Relaxed structures: PdCu3

The outermost plane of Cu on both faces of a (100) film of PdCu3 was replaced by Li, Zn or Cd. The film has 16 atoms in its cell. They relaxed, at the in-plane lattice that an earlier step gave it.

A (100) film of PdCu3, about 7 Å thick, relaxed in PBEsol (VASP):
16
Lattice="3.6906 0 0 0 7.1678 0 0 0 18.5421" pbc="T T F"
Pd 1.845 3.584 6.484
Cu 1.845 0 6.581
Cu 0 1.785 6.563
Cu 0 5.383 6.563
Pd 0 0 8.35
Cu 1.845 1.81 8.331
Cu 0 3.584 8.325
Cu 1.845 5.358 8.331
Cu 1.845 0 10.217
Cu 0 1.774 10.211
Pd 1.845 3.584 10.193
Cu 0 5.394 10.211
Cu 1.845 1.799 11.979
Cu 0 3.584 11.961
Cu 1.845 5.369 11.979
Pd 0 0 12.058

A (100) film of PdCu3, about 7 Å thick, relaxed in LDA (our DFT code):
16
Lattice="3.6906 0 0 0 7.1678 0 0 0 18.5421" pbc="T T F"
Pd 1.845 3.584 6.573
Cu 1.845 0 6.659
Cu 0 1.802 6.651
Cu 0 5.366 6.651
Pd 0 0 8.372
Cu 1.845 1.798 8.359
Cu 0 3.584 8.358
Cu 1.845 5.37 8.359
Cu 1.845 0 10.184
Cu 0 1.786 10.183
Pd 1.845 3.584 10.17
Cu 0 5.382 10.183
Cu 1.845 1.782 11.892
Cu 0 3.584 11.884
Cu 1.845 5.386 11.892
Pd 0 0 11.969

A (100) film of PdCu3, about 7 Å thick, relaxed in r2SCAN (our DFT code):
16
Lattice="3.6906 0 0 0 7.1678 0 0 0 18.5421" pbc="T T F"
Pd 1.845 3.584 6.446
Cu 0 1.776 6.543
Cu 0 5.392 6.543
Cu 1.845 0 6.563
Pd 0 0 8.348
Cu 1.845 1.816 8.318
Cu 0 3.584 8.309
Cu 1.845 5.351 8.318
Cu 1.845 0 10.233
Cu 0 1.767 10.224
Pd 1.845 3.584 10.194
Cu 0 5.4 10.224
Cu 1.845 1.808 11.999
Cu 0 3.584 11.979
Cu 1.845 5.36 11.999
Pd 0 0 12.096

A (100) film of PdCu3, about 7 Å thick, with Li for the outermost Cu, relaxed in PBEsol (VASP):
16
Lattice="3.6906 0 0 0 7.1678 0 0 0 18.5692" pbc="T T F"
Li 0 1.957 6.418
Li 0 5.211 6.418
Li 1.845 0 6.485
Pd 1.845 3.584 6.62
Pd 0 0 8.223
Cu 1.845 1.805 8.4
Cu 0 3.584 8.432
Cu 1.845 5.363 8.4
Cu 1.845 0 10.137
Cu 0 1.779 10.169
Cu 0 5.389 10.169
Pd 1.845 3.584 10.346
Pd 0 0 11.949
Li 0 3.584 12.084
Li 1.845 1.627 12.151
Li 1.845 5.541 12.151

A (100) film of PdCu3, about 7 Å thick, with Li for the outermost Cu, relaxed in LDA (our DFT code):
16
Lattice="3.6906 0 0 0 7.1678 0 0 0 18.5692" pbc="T T F"
Li 0 1.973 6.517
Li 0 5.194 6.517
Li 1.845 0 6.571
Pd 1.845 3.584 6.718
Pd 0 0 8.248
Cu 1.845 1.792 8.431
Cu 1.845 5.376 8.431
Cu 0 3.584 8.467
Cu 1.845 0 10.102
Cu 0 1.792 10.138
Cu 0 5.376 10.138
Pd 1.845 3.584 10.322
Pd 0 0 11.852
Li 0 3.584 11.998
Li 1.845 1.611 12.053
Li 1.845 5.557 12.053

A (100) film of PdCu3, about 7 Å thick, with Li for the outermost Cu, relaxed in r2SCAN (our DFT code):
16
Lattice="3.6906 0 0 0 7.1678 0 0 0 18.5692" pbc="T T F"
Li 0 1.968 6.389
Li 0 5.2 6.389
Li 1.845 0 6.469
Pd 1.845 3.584 6.602
Pd 0 0 8.196
Cu 1.845 1.81 8.396
Cu 0 3.584 8.433
Cu 1.845 5.357 8.396
Cu 1.845 0 10.137
Cu 0 1.774 10.173
Cu 0 5.394 10.173
Pd 1.845 3.584 10.373
Pd 0 0 11.967
Li 0 3.584 12.1
Li 1.845 1.616 12.18
Li 1.845 5.552 12.18

A (100) film of PdCu3, about 7 Å thick, with Zn for the outermost Cu, relaxed in PBEsol (VASP):
16
Lattice="3.6906 0 0 0 7.1678 0 0 0 18.5692" pbc="T T F"
Pd 1.845 3.584 6.439
Zn 1.845 0 6.533
Zn 0 1.862 6.48
Zn 0 5.306 6.48
Pd 0 0 8.308
Cu 1.845 1.833 8.368
Cu 0 3.584 8.381
Cu 1.845 5.335 8.368
Cu 1.845 0 10.188
Cu 0 1.751 10.201
Cu 0 5.417 10.201
Pd 1.845 3.584 10.261
Zn 0 3.584 12.037
Pd 0 0 12.13
Zn 1.845 1.722 12.089
Zn 1.845 5.445 12.089

A (100) film of PdCu3, about 7 Å thick, with Zn for the outermost Cu, relaxed in LDA (our DFT code):
16
Lattice="3.6906 0 0 0 7.1678 0 0 0 18.5692" pbc="T T F"
Pd 1.845 3.584 6.535
Zn 1.845 0 6.62
Zn 0 1.882 6.579
Zn 0 5.286 6.579
Pd 0 0 8.317
Cu 1.845 1.825 8.399
Cu 0 3.584 8.416
Cu 1.845 5.343 8.399
Cu 1.845 0 10.154
Cu 0 1.759 10.171
Cu 0 5.409 10.171
Pd 1.845 3.584 10.253
Zn 0 3.584 11.95
Pd 0 0 12.034
Zn 1.845 1.702 11.991
Zn 1.845 5.466 11.991

A (100) film of PdCu3, about 7 Å thick, with Zn for the outermost Cu, relaxed in r2SCAN (our DFT code):
16
Lattice="3.6906 0 0 0 7.1678 0 0 0 18.5692" pbc="T T F"
Pd 1.845 3.584 6.396
Zn 1.845 0 6.511
Zn 0 1.86 6.462
Zn 0 5.308 6.462
Pd 0 0 8.301
Cu 1.845 1.84 8.355
Cu 0 3.584 8.374
Cu 1.845 5.328 8.355
Cu 1.845 0 10.195
Cu 0 1.744 10.214
Cu 0 5.424 10.214
Pd 1.845 3.584 10.268
Zn 1.845 1.724 12.107
Zn 0 3.584 12.058
Zn 1.845 5.444 12.107
Pd 0 0 12.173

A (100) film of PdCu3, about 7 Å thick, with Cd for the outermost Cu, relaxed in PBEsol (VASP):
16
Lattice="3.6906 0 0 0 7.1678 0 0 0 18.5692" pbc="T T F"
Cd 0 1.994 5.589
Cd 0 5.174 5.589
Cd 1.845 0 6.247
Pd 1.845 3.584 6.612
Pd 0 0 8.279
Cu 1.845 1.807 8.413
Cu 0 3.584 8.415
Cu 1.845 5.361 8.413
Cu 1.845 0 10.154
Cu 0 1.777 10.156
Cu 0 5.391 10.156
Pd 1.845 3.584 10.29
Pd 0 0 11.957
Cd 0 3.584 12.322
Cd 1.845 1.59 12.981
Cd 1.845 5.578 12.981

A (100) film of PdCu3, about 7 Å thick, with Cd for the outermost Cu, relaxed in LDA (our DFT code):
16
Lattice="3.6906 0 0 0 7.1678 0 0 0 18.5692" pbc="T T F"
Cd 0 1.965 5.868
Cd 0 5.203 5.868
Cd 1.845 0 6.293
Pd 1.845 3.584 6.698
Pd 0 0 8.281
Cu 1.845 1.8 8.446
Cu 1.845 5.368 8.446
Cu 0 3.584 8.454
Cu 1.845 0 10.115
Cu 0 1.784 10.124
Cu 0 5.384 10.124
Pd 1.845 3.584 10.289
Pd 0 0 11.871
Cd 0 3.584 12.277
Cd 1.845 1.619 12.701
Cd 1.845 5.548 12.701

A (100) film of PdCu3, about 7 Å thick, with Cd for the outermost Cu, relaxed in r2SCAN (our DFT code):
16
Lattice="3.6906 0 0 0 7.1678 0 0 0 18.5692" pbc="T T F"
Cd 0 2.014 5.47
Cd 0 5.154 5.47
Cd 1.845 0 6.218
Pd 1.845 3.584 6.574
Pd 0 0 8.265
Cu 1.845 1.816 8.409
Cu 0 3.584 8.409
Cu 1.845 5.351 8.409
Cu 1.845 0 10.16
Cu 0 1.768 10.16
Cu 0 5.4 10.16
Pd 1.845 3.584 10.304
Pd 0 0 11.995
Cd 0 3.584 12.351
Cd 1.845 1.57 13.099
Cd 1.845 5.598 13.099
